Monoclinic Cu2PbSTeSe from first principles

This crystal was modelled from Cu2SnSSe2 (Cmc21) by replacing 50% of the Se by Te in an ordered pattern, then replacing Sn by Pb.

How was it computed?
Structure relaxed by r2SCAN in our DFT code. Relaxed separately: PBEsol (our DFT code) and the machine-learned potential PET-MAD-S 1.6.

Computing times, on virtual CPUs of a shared Intel Xeon server
Method | k-points | One run
r2SCAN (our DFT code) | 5×5×5 | 3.6 min on 2 CPUs
PBEsol (our DFT code) | 5×5×5 | 4.4 min on 1 CPU
TASK (VASP) | 5×5×5 | not given
r2SCAN+SOC (our DFT code) | 5×5×5 | 4 min on 6 CPUs
HSE06 (VASP) | 3×3×3 | not given
PET-MAD-S 1.6 | n/a | under 1 s on 1 CPU
One run is the wall time to compute the 12-atom cell from scratch, at fixed geometry with those k-points, plus any analysis of its bands, orbitals and charges, which differs between methods.

The formation energy's elemental references include the S8 molecule. The density of states is a broadened average over interpolated bands, and can be 20% or more from the value at the Fermi level itself.

What does the calculation predict?
Formation energy (eV/atom): r2SCAN gives −0.239, PBEsol gives −0.146, PET-MAD-S 1.6 gives −0.247
Volume per atom (Å³): r2SCAN gives 25.15, PBEsol gives 24.40, PET-MAD-S 1.6 gives 25.20
Bulk modulus (GPa): PBEsol gives 54, PET-MAD-S 1.6 gives 53
Density of states within 0.4 eV of E_F (states/eV per atom): r2SCAN gives 0.67, PBEsol gives 0.66
Shear modulus (GPa): PBEsol gives 7, PET-MAD-S 1.6 gives 8
Debye temperature from elasticity (K): PBEsol gives 123, PET-MAD-S 1.6 gives 130

It has no band gap in r2SCAN.

What is known of its stability?
At 0 K, r2SCAN finds no imaginary vibration at the zone centre.

Where are the atoms?
The crystal is monoclinic (P21). Its primitive cell in extended XYZ format, in Å:
12
Lattice="6.206 -3.6294 0 6.1512 3.5337 0 0 0 6.8197" pbc="T T T"
S 6.168 1.482 0.59
S 6.189 -1.578 4
Cu 1.999 -1.133 0.111
Cu 10.358 1.037 3.521
Cu 4.161 2.258 6.801
Cu 8.197 -2.354 3.391
Te 2.23 -1.091 4.386
Te 10.127 0.995 0.976
Se 9.944 -1.092 4.473
Se 2.413 0.997 1.063
Pb 5.903 1.119 3.31
Pb 6.454 -1.215 6.72